LaRuSn3 (I4mm)

LaRuSn3 was modelled from LaRhSn3 (I4mm) by replacing Rh by Ru.

How was it computed?
Structure relaxed by r2SCAN in our DFT code. Relaxed separately: PBEsol (our DFT code).

Computing times, on virtual CPUs of a shared AMD EPYC server
Method | k-points | One run
r2SCAN (our DFT code) | 9×9×9 | 61 s on 1 CPU
PBEsol (our DFT code) | 9×9×9 | 38 s on 1 CPU
rMS-RPBEl (VASP) | 9×9×9 | not given
revTPSS (VASP) | 9×9×9 | not given
HSE06 (our DFT code) | 7×7×7 | 87 s on 6 CPUs
PBEsol+DMFT (w2dynamics) | 8×8×8 | not given
One run is the wall time to compute the 5-atom cell from scratch, at fixed geometry with those k-points, plus any analysis of its bands, orbitals and charges, which differs between methods. DMFT's k-points and times are for primitive cells, which can have fewer atoms, and one run covers its bands and all the iterations of its loop.

The plasma energy is the unscreened one, from the bands' slopes on the Fermi surface, which was sampled on a fine grid of its own, and not on the k-mesh. It is not the plasmon's energy, which is shifted by transitions between bands. Among metals that have been measured, Drude fits to optical data mostly come within 10% of such values for simple and noble metals. They are up to about 40% lower for transition metals and their compounds, and lower still for strongly correlated ones. The mean over directions is a root mean square. The resistivity is only the part that phonons cause in a perfect, ordered crystal, by the Boltzmann equation with harmonic phonons and no thermal expansion. In tests, half of 74 compounds measured 1.1 to 2 times r2SCAN's value, or 1.2 to 2.1 times PBEsol's, in part from their defects. A quarter measured more, carbides often several times as much, and a few about a third less than was computed. The mean over directions is the inverse of the mean conductivity, and is near a polycrystal's value.

What does the calculation predict?
Property | Method and value
Formation energy (eV/atom) | r2SCAN gives −0.525, PBEsol gives −0.517
Volume per atom (Å³) | r2SCAN gives 25.16, PBEsol gives 24.51
Resistivity from phonons at 300 K (mean over directions), in μΩ cm | r2SCAN gives 28.4, PBEsol gives 26.8
Drude plasma energy (mean over directions), in eV | r2SCAN gives 3.53, PBEsol gives 3.51

It has no band gap in r2SCAN, and the states at the Fermi level are mainly Sn p and Ru d. It has none in HSE06 either. Dynamical mean-field theory (PBEsol+DMFT in w2dynamics; U = 4.7 eV and J = 0.62 eV on Ru d; no 4f states) describes the paramagnet at 600 K. Such results depend on U and J. The paramagnet is a Fermi liquid. It has a mass enhancement of 1.1 and no large unscreened d moment.

What is known of its stability?
At 0 K, r2SCAN finds no imaginary vibration in a supercell of 135 atoms.

Where are the atoms?
The crystal is tetragonal (I4mm). Its primitive cell in JSON:
{"lattice_angstrom": [[0.0, -4.7667, 0.0], [-4.7667, 0.0, 0.0], [2.3833, -2.3833, -5.5376]], "species": ["Ru", "Sn", "Sn", "Sn", "La"], "fractional": [[0.3319, 0.6681, 0.3363], [0.5588, 0.4412, 0.8824], [0.74, 0.76, 0.52], [0.24, 0.26, 0.52], [0.9998, 0.0002, 0.0004]]}